Relaxed structures: Zn2Cd3S2Te3

In Zn2Cd3S2Te3, every Zn atom was replaced by Mg or Hg. Each began in the structure of Zn2Cd3S2Te3, and the atoms and the lattice relaxed within its symmetry.

Zn2Cd3S2Te3 (Imm2), relaxed in r2SCAN (our DFT code):
{"group": "Imm2", "cell": {"a": 4.32, "b": 21.403, "c": 6.126}, "sites": [["Cd", "2b", 0, 0.5, 0.0258], ["Cd", "4d", 0, 0.2925, 0.9637], ["S", "4d", 0, 0.1995, 0.2332], ["Te", "2a", 0, 0, 0.2357], ["Te", "4d", 0, 0.3904, 0.2745], ["Zn", "4d", 0, 0.1082, 0.0228]]}

Zn2Cd3S2Te3 (Imm2), relaxed in LDA (VASP):
{"group": "Imm2", "cell": {"a": 4.24, "b": 21.024, "c": 6.005}, "sites": [["Cd", "2a", 0, 0, 0.026], ["Cd", "4d", 0, 0.2075, 0.9639], ["S", "4d", 0, 0.3004, 0.2335], ["Te", "2b", 0, 0.5, 0.2355], ["Te", "4d", 0, 0.1096, 0.2741], ["Zn", "4d", 0, 0.3919, 0.0228]]}

Mg2Cd3S2Te3 (Imm2), relaxed in PBEsol (our DFT code):
{"group": "Imm2", "cell": {"a": 4.374, "b": 22.045, "c": 6.108}, "sites": [["Cd", "2b", 0, 0.5, 0.0222], ["Cd", "4d", 0, 0.2918, 0.9675], ["Mg", "4d", 0, 0.1118, 0.0282], ["S", "4d", 0, 0.205, 0.2444], ["Te", "2a", 0, 0, 0.2403], ["Te", "4d", 0, 0.3911, 0.2535]]}

Mg2Cd3S2Te3 (Imm2), relaxed in HSE06 (our DFT code):
{"group": "Imm2", "cell": {"a": 4.41, "b": 22.161, "c": 6.178}, "sites": [["Cd", "2b", 0, 0.5, 0.9779], ["Cd", "4d", 0, 0.292, 0.0319], ["Mg", "4d", 0, 0.1112, 0.973], ["S", "4d", 0, 0.204, 0.7578], ["Te", "2a", 0, 0, 0.7592], ["Te", "4d", 0, 0.3911, 0.7437]]}

Cd3Hg2S2Te3 (Imm2), relaxed in PBEsol (our DFT code):
{"group": "Imm2", "cell": {"a": 4.408, "b": 22.106, "c": 6.191}, "sites": [["Cd", "2a", 0, 0, 0.0294], ["Cd", "4d", 0, 0.2102, 0.9637], ["Hg", "4d", 0, 0.3914, 0.0233], ["S", "4d", 0, 0.2936, 0.2491], ["Te", "2b", 0, 0.5, 0.2553], ["Te", "4d", 0, 0.1098, 0.2465]]}

Cd3Hg2S2Te3 (Imm2), relaxed in LDA (VASP):
{"group": "Imm2", "cell": {"a": 4.368, "b": 21.904, "c": 6.135}, "sites": [["Cd", "2a", 0, 0, 0.9705], ["Cd", "4d", 0, 0.2101, 0.0365], ["Hg", "4d", 0, 0.3914, 0.9767], ["S", "4d", 0, 0.2935, 0.7504], ["Te", "2b", 0, 0.5, 0.7442], ["Te", "4d", 0, 0.1098, 0.7541]]}

Cd3Hg2S2Te3 (Imm2), relaxed in HSE06 (our DFT code):
{"group": "Imm2", "cell": {"a": 4.45, "b": 22.319, "c": 6.256}, "sites": [["Cd", "2b", 0, 0.5, 0.0277], ["Cd", "4d", 0, 0.29, 0.9654], ["Hg", "4d", 0, 0.1083, 0.0219], ["S", "4d", 0, 0.2059, 0.2485], ["Te", "2a", 0, 0, 0.2546], ["Te", "4d", 0, 0.3906, 0.2479]]}
